Magnetic moments of Li3V4FeO12 (C2)

The starting structure is Materials Project mp-1666404.

VASP relaxed the atoms and the lattice in PBE+U, with PBE PAW potentials (Li_sv, O, V_pv, Fe_pv), a 520 eV cutoff, Gaussian smearing of 0.05 eV, U = 3.25 eV on V d, U = 5.3 eV on Fe d and 4×4×4 k-points along the computed cell's own vectors. r2SCAN was run once at that geometry, with no U, from the same starting spins. The spins are collinear and spin–orbit coupling is left out, so no moment has an orbital part. An atom's moment is the part within a sphere round it, so the atoms' moments needn't add up to the cell's. In a test, such moments on V to Ni lay typically 0.2 to 0.4 μB from measured ordered moments. In a test, a search of spin orders like the one below ended with antiparallel spins for three in four known antiferromagnets, and with parallel ones for seven in eight ferromagnets.

Computing times, on virtual CPUs of a shared Intel Xeon server
Method | k-points | Work | Runs | Total CPU time
PBE+U (VASP) | 4×4×4 | 1 cell of 20 atoms, relaxed | 8 | 2.8 h
r2SCAN (VASP) | 4×4×4 | 1 cell of 20 atoms, fixed geometry | 1 | 41 min
A total includes any relaxation, mostly from another method's geometry, and further runs for band edges, spin states, other properties or references, whose cells and meshes can differ.

The PBE+U formation energy is against the pure elements, each relaxed by the same method but with no U on V or Fe. It includes the fitted corrections of Wang et al. (2021) that the Materials Project uses: −0.687 eV for each O, −1.700 eV for each V and −2.256 eV for each Fe. In a test on known compounds, such values lay typically 0.05 eV per atom from measured enthalpies, and over 0.18 in one case of ten. It doesn't show whether the crystal is stable against other compounds.

The crystal is monoclinic, C2 (No. 5), with a = 10.802 Å, b = 8.532 Å, c = 5.643 Å, β = 112.0°. These and the sites are of the conventional cell, and the computed one has 20 atoms.

Element | Site | Position | Spin moment in PBE+U (μB) | Spin moment in r2SCAN (μB)
Li | 2b | 0, 0.0921, 1/2 | 0.00 | 0.00
Li | 2a | 0, 0.2870, 0 | 0.00 | 0.00
Li | 2b | 0, 0.7382, 1/2 | 0.00 | 0.00
O | 4c | 0.1045, 0.9094, 0.3837 | 0.05 | 0.07
O | 4c | 0.1866, 0.2088, 0.5756 | 0.00 | 0.00
O | 4c | 0.3995, 0.6064, 0.0822 | 0.11 | 0.13
O | 4c | 0.3390, 0.0211, 0.3004 | 0.01 | 0.01
O | 4c | 0.1479, 0.4449, 0.1895 | 0.01 | 0.01
O | 4c | 0.3794, 0.2711, 0.0639 | 0.10 | 0.12
V | 4c | 0.2219, 0.4006, 0.5208 | −0.03 | −0.06
V | 4c | 0.2274, 0.6130, 0.0521 | −0.92 | −0.83
Fe | 2a | 0, 0.9313, 0 | 4.29 | 4.06

Net spin moment of the 20-atom cell: PBE+U gives 3.00 μB, r2SCAN gives 3.00 μB
Formation energy: PBE+U gives −2.340 eV/atom
Volume: PBE+U gives 12.05 Å³ per atom

In PBE+U the state given has antiparallel spins that don't cancel, and a gap at the computed k-points. Its spins started with sizes of 3 μB on some of the V and 5 μB on Fe. The crystal was first relaxed from a start with parallel spins, and two other patterns of signs were then tried at that geometry. The lower lay 1 meV per atom of Fe or V below the first state, so it was relaxed in its turn and is the one given. The first had parallel spins, with a net moment of 7.00 μB for this cell. So small a difference leaves the true order open. The relaxation kept the symmetry of the atoms and their starting spins. Any distortions of under 0.02 Å were then averaged out.